Relaxed structures: In4GaPAs4

Biaxial strain was applied to In4GaPAs4 in the (0001) plane. Positive strain is tensile. Indices refer to the conventional cell of the ordered crystal (R3m). The atoms and the rest of the lattice relaxed, so that the only stress is the imposed one.

In4GaPAs4 (R3m), relaxed in r2SCAN:
{"group": "R3m", "cell": {"a": 4.229, "c": 51.872}, "sites": [["As", "3a", 0, 0, 0.0006], ["As", "3a", 0, 0, 0.196], ["As", "3a", 0, 0, 0.4027], ["As", "3a", 0, 0, 0.5984], ["Ga", "3a", 0, 0, 0.8483], ["In", "3a", 0, 0, 0.0514], ["In", "3a", 0, 0, 0.2471], ["In", "3a", 0, 0, 0.4535], ["In", "3a", 0, 0, 0.6492], ["P", "3a", 0, 0, 0.8028]]}

In4GaPAs4 (R3m), relaxed in HISS:
{"group": "R3m", "cell": {"a": 4.198, "c": 51.549}, "sites": [["As", "3a", 0, 0, 0.0006], ["As", "3a", 0, 0, 0.1962], ["As", "3a", 0, 0, 0.4026], ["As", "3a", 0, 0, 0.5985], ["Ga", "3a", 0, 0, 0.8483], ["In", "3a", 0, 0, 0.0513], ["In", "3a", 0, 0, 0.2471], ["In", "3a", 0, 0, 0.4535], ["In", "3a", 0, 0, 0.6493], ["P", "3a", 0, 0, 0.8026]]}

In4GaPAs4 (R3m), +1.5% biaxial strain in the (0001) plane, relaxed in r2SCAN:
{"group": "R3m", "cell": {"a": 4.293, "c": 51.449}, "sites": [["As", "3a", 0, 0, 0.4018], ["As", "3a", 0, 0, 0.5976], ["As", "3a", 0, 0, 0.8041], ["As", "3a", 0, 0, 0.9997], ["Ga", "3a", 0, 0, 0.1515], ["In", "3a", 0, 0, 0.3505], ["In", "3a", 0, 0, 0.5463], ["In", "3a", 0, 0, 0.7526], ["In", "3a", 0, 0, 0.9484], ["P", "3a", 0, 0, 0.1975]]}

In4GaPAs4 (R3m), +1.5% biaxial strain in the (0001) plane, relaxed in PBEsol:
{"group": "R3m", "cell": {"a": 4.278, "c": 51.231}, "sites": [["As", "3a", 0, 0, 0.0003], ["As", "3a", 0, 0, 0.1958], ["As", "3a", 0, 0, 0.4024], ["As", "3a", 0, 0, 0.5982], ["Ga", "3a", 0, 0, 0.8486], ["In", "3a", 0, 0, 0.0516], ["In", "3a", 0, 0, 0.2474], ["In", "3a", 0, 0, 0.4538], ["In", "3a", 0, 0, 0.6495], ["P", "3a", 0, 0, 0.8024]]}

In4GaPAs4 (R3m), +1.5% biaxial strain in the (0001) plane, relaxed in HISS:
{"group": "R3m", "cell": {"a": 4.261, "c": 51.152}, "sites": [["As", "3a", 0, 0, 0.4017], ["As", "3a", 0, 0, 0.5977], ["As", "3a", 0, 0, 0.8039], ["As", "3a", 0, 0, 0.9997], ["Ga", "3a", 0, 0, 0.1516], ["In", "3a", 0, 0, 0.3505], ["In", "3a", 0, 0, 0.5464], ["In", "3a", 0, 0, 0.7525], ["In", "3a", 0, 0, 0.9484], ["P", "3a", 0, 0, 0.1976]]}

In4GaPAs4 (R3m), +3% biaxial strain in the (0001) plane, relaxed in r2SCAN:
{"group": "R3m", "cell": {"a": 4.356, "c": 51.049}, "sites": [["As", "3a", 0, 0, 0], ["As", "3a", 0, 0, 0.1958], ["As", "3a", 0, 0, 0.4021], ["As", "3a", 0, 0, 0.598], ["Ga", "3a", 0, 0, 0.8486], ["In", "3a", 0, 0, 0.0518], ["In", "3a", 0, 0, 0.2477], ["In", "3a", 0, 0, 0.4539], ["In", "3a", 0, 0, 0.6498], ["P", "3a", 0, 0, 0.8022]]}

In4GaPAs4 (R3m), +3% biaxial strain in the (0001) plane, relaxed in PBEsol:
{"group": "R3m", "cell": {"a": 4.342, "c": 50.804}, "sites": [["As", "3a", 0, 0, 0.402], ["As", "3a", 0, 0, 0.5979], ["As", "3a", 0, 0, 0.8043], ["As", "3a", 0, 0, 0], ["Ga", "3a", 0, 0, 0.1513], ["In", "3a", 0, 0, 0.3502], ["In", "3a", 0, 0, 0.546], ["In", "3a", 0, 0, 0.7523], ["In", "3a", 0, 0, 0.9481], ["P", "3a", 0, 0, 0.1978]]}

In4GaPAs4 (R3m), +3% biaxial strain in the (0001) plane, relaxed in HISS:
{"group": "R3m", "cell": {"a": 4.324, "c": 50.777}, "sites": [["As", "3a", 0, 0, 0.0001], ["As", "3a", 0, 0, 0.196], ["As", "3a", 0, 0, 0.402], ["As", "3a", 0, 0, 0.5981], ["Ga", "3a", 0, 0, 0.8485], ["In", "3a", 0, 0, 0.0518], ["In", "3a", 0, 0, 0.2478], ["In", "3a", 0, 0, 0.4538], ["In", "3a", 0, 0, 0.6498], ["P", "3a", 0, 0, 0.8021]]}

In4GaPAs4 (R3m), +4.5% biaxial strain in the (0001) plane, relaxed in r2SCAN:
{"group": "R3m", "cell": {"a": 4.42, "c": 50.67}, "sites": [["As", "3a", 0, 0, 0.1957], ["As", "3a", 0, 0, 0.4018], ["As", "3a", 0, 0, 0.5978], ["As", "3a", 0, 0, 0.9998], ["Ga", "3a", 0, 0, 0.8487], ["In", "3a", 0, 0, 0.052], ["In", "3a", 0, 0, 0.248], ["In", "3a", 0, 0, 0.454], ["In", "3a", 0, 0, 0.65], ["P", "3a", 0, 0, 0.802]]}

In4GaPAs4 (R3m), +4.5% biaxial strain in the (0001) plane, relaxed in PBEsol:
{"group": "R3m", "cell": {"a": 4.405, "c": 50.408}, "sites": [["As", "3a", 0, 0, 0.1956], ["As", "3a", 0, 0, 0.4018], ["As", "3a", 0, 0, 0.5978], ["As", "3a", 0, 0, 0.9998], ["Ga", "3a", 0, 0, 0.8489], ["In", "3a", 0, 0, 0.0521], ["In", "3a", 0, 0, 0.248], ["In", "3a", 0, 0, 0.4541], ["In", "3a", 0, 0, 0.6501], ["P", "3a", 0, 0, 0.8019]]}

In4GaPAs4 (R3m), +4.5% biaxial strain in the (0001) plane, relaxed in HISS:
{"group": "R3m", "cell": {"a": 4.387, "c": 50.412}, "sites": [["As", "3a", 0, 0, 0.1959], ["As", "3a", 0, 0, 0.4018], ["As", "3a", 0, 0, 0.598], ["As", "3a", 0, 0, 0.9999], ["Ga", "3a", 0, 0, 0.8486], ["In", "3a", 0, 0, 0.052], ["In", "3a", 0, 0, 0.2481], ["In", "3a", 0, 0, 0.4539], ["In", "3a", 0, 0, 0.65], ["P", "3a", 0, 0, 0.8019]]}

In4GaPAs4 (R3m), +4.5% biaxial strain in the (0001) plane, other dimensions held, relaxed in r2SCAN:
{"group": "R3m", "cell": {"a": 4.42, "c": 51.872}, "sites": [["As", "3a", 0, 0, 0.0001], ["As", "3a", 0, 0, 0.196], ["As", "3a", 0, 0, 0.4021], ["As", "3a", 0, 0, 0.5981], ["Ga", "3a", 0, 0, 0.8484], ["In", "3a", 0, 0, 0.0518], ["In", "3a", 0, 0, 0.2478], ["In", "3a", 0, 0, 0.4538], ["In", "3a", 0, 0, 0.6498], ["P", "3a", 0, 0, 0.8023]]}

In4GaPAs4 (R3m), +4.5% biaxial strain in the (0001) plane, other dimensions held, relaxed in PBEsol:
{"group": "R3m", "cell": {"a": 4.405, "c": 51.68}, "sites": [["As", "3a", 0, 0, 0.0001], ["As", "3a", 0, 0, 0.1959], ["As", "3a", 0, 0, 0.4021], ["As", "3a", 0, 0, 0.5981], ["Ga", "3a", 0, 0, 0.8485], ["In", "3a", 0, 0, 0.0518], ["In", "3a", 0, 0, 0.2477], ["In", "3a", 0, 0, 0.4538], ["In", "3a", 0, 0, 0.6498], ["P", "3a", 0, 0, 0.8022]]}

In4GaPAs4 (R3m), +4.5% biaxial strain in the (0001) plane, other dimensions held, relaxed in HISS:
{"group": "R3m", "cell": {"a": 4.387, "c": 51.549}, "sites": [["As", "3a", 0, 0, 0.0001], ["As", "3a", 0, 0, 0.1961], ["As", "3a", 0, 0, 0.402], ["As", "3a", 0, 0, 0.5982], ["Ga", "3a", 0, 0, 0.8483], ["In", "3a", 0, 0, 0.0517], ["In", "3a", 0, 0, 0.2478], ["In", "3a", 0, 0, 0.4537], ["In", "3a", 0, 0, 0.6498], ["P", "3a", 0, 0, 0.8022]]}
